Relaxed structures: C16H16N2O4

In C16H16N2O4, every O atom was replaced by S, Se or Te. Each began in the structure of C16H16N2O4, and the atoms and the lattice relaxed within its symmetry.

C16H16N2O4 (P-1), relaxed in rVV10:
{"group": "P-1", "cell": {"a": 6.63, "b": 7.516, "c": 8.112, "alpha": 66.24, "beta": 77.14, "gamma": 68.72}, "sites": [["C", "2i", 0.0348, 0.0664, 0.9052], ["C", "2i", 0.1615, 0.5843, 0.7676], ["C", "2i", 0.1974, 0.7326, 0.6026], ["C", "2i", 0.2787, 0.9917, 0.8649], ["C", "2i", 0.3395, 0.4481, 0.8655], ["C", "2i", 0.4103, 0.7403, 0.5413], ["C", "2i", 0.4215, 0.4045, 0.3511], ["C", "2i", 0.4512, 0.8988, 0.3658], ["H", "2i", 0.0021, 0.4249, 0.181], ["H", "2i", 0.0157, 0.7735, 0.104], ["H", "2i", 0.0479, 0.9372, 0.1963], ["H", "2i", 0.0633, 0.8403, 0.5219], ["H", "2i", 0.2539, 0.4033, 0.3956], ["H", "2i", 0.3176, 0.3297, 0.9956], ["H", "2i", 0.3354, 0.8359, 0.8635], ["H", "2i", 0.3646, 0.9949, 0.9641], ["N", "2i", 0.4545, 0.5483, 0.1922], ["O", "2i", 0.307, 0.0395, 0.277], ["O", "2i", 0.3344, 0.1306, 0.6856]]}

C16H16N2S4 (P-1), relaxed in rVV10:
{"group": "P-1", "cell": {"a": 5.86, "b": 8.027, "c": 9.156, "alpha": 70.67, "beta": 86.14, "gamma": 81.15}, "sites": [["C", "2i", 0.0165, 0.0035, 0.0812], ["C", "2i", 0.1787, 0.3782, 0.2024], ["C", "2i", 0.2174, 0.3484, 0.3579], ["C", "2i", 0.234, 0.881, 0.1548], ["C", "2i", 0.3617, 0.3345, 0.1097], ["C", "2i", 0.3897, 0.7657, 0.6859], ["C", "2i", 0.439, 0.2755, 0.4176], ["C", "2i", 0.4888, 0.2503, 0.5811], ["H", "2i", 0.008, 0.4335, 0.1536], ["H", "2i", 0.026, 0.1415, 0.0747], ["H", "2i", 0.0793, 0.382, 0.4333], ["H", "2i", 0.1362, 0.0355, 0.8461], ["H", "2i", 0.2136, 0.8217, 0.6466], ["H", "2i", 0.2343, 0.743, 0.1574], ["H", "2i", 0.3389, 0.3558, 0.987], ["H", "2i", 0.3925, 0.9264, 0.0939], ["N", "2i", 0.425, 0.7367, 0.836], ["S", "2i", 0.2473, 0.8798, 0.3534], ["S", "2i", 0.3068, 0.3413, 0.69]]}

C16H16N2Se4 (P-1), relaxed in rVV10:
{"group": "P-1", "cell": {"a": 6.086, "b": 7.735, "c": 9.325, "alpha": 102.77, "beta": 91.38, "gamma": 98.69}, "sites": [["C", "2i", 0.0012, 0.0058, 0.0835], ["C", "2i", 0.1841, 0.6089, 0.1855], ["C", "2i", 0.2169, 0.1178, 0.1608], ["C", "2i", 0.2292, 0.6382, 0.3367], ["C", "2i", 0.3539, 0.6595, 0.0976], ["C", "2i", 0.3991, 0.2314, 0.7007], ["C", "2i", 0.444, 0.719, 0.3983], ["C", "2i", 0.4994, 0.7475, 0.5575], ["H", "2i", 0.0182, 0.548, 0.1364], ["H", "2i", 0.0199, 0.1303, 0.8964], ["H", "2i", 0.1012, 0.5979, 0.4078], ["H", "2i", 0.1442, 0.9361, 0.872], ["H", "2i", 0.2301, 0.1655, 0.6603], ["H", "2i", 0.2448, 0.2547, 0.1429], ["H", "2i", 0.327, 0.6375, 0.9782], ["H", "2i", 0.3643, 0.056, 0.1281], ["N", "2i", 0.4402, 0.2607, 0.8465], ["Se", "2i", 0.2045, 0.1384, 0.3765], ["Se", "2i", 0.3, 0.671, 0.6816]]}

C16H16N2Te4 (P-1), relaxed in rVV10:
{"group": "P-1", "cell": {"a": 7.06, "b": 7.656, "c": 9.656, "alpha": 97.99, "beta": 94.11, "gamma": 115.08}, "sites": [["C", "2i", 0.0025, 0.9761, 0.9202], ["C", "2i", 0.1966, 0.6602, 0.1624], ["C", "2i", 0.221, 0.1292, 0.1622], ["C", "2i", 0.2348, 0.6945, 0.3096], ["C", "2i", 0.3512, 0.6461, 0.0849], ["C", "2i", 0.4283, 0.7141, 0.3787], ["C", "2i", 0.4299, 0.3081, 0.7117], ["C", "2i", 0.4786, 0.7518, 0.5327], ["H", "2i", 0.0482, 0.646, 0.1082], ["H", "2i", 0.0875, 0.8846, 0.9029], ["H", "2i", 0.0973, 0.113, 0.8837], ["H", "2i", 0.1183, 0.7074, 0.3729], ["H", "2i", 0.2815, 0.305, 0.6663], ["H", "2i", 0.3116, 0.0434, 0.1461], ["H", "2i", 0.3124, 0.2746, 0.1372], ["H", "2i", 0.3285, 0.6218, 0.9695], ["N", "2i", 0.4643, 0.3399, 0.8527], ["Te", "2i", 0.2034, 0.1672, 0.3883], ["Te", "2i", 0.2549, 0.7184, 0.6648]]}
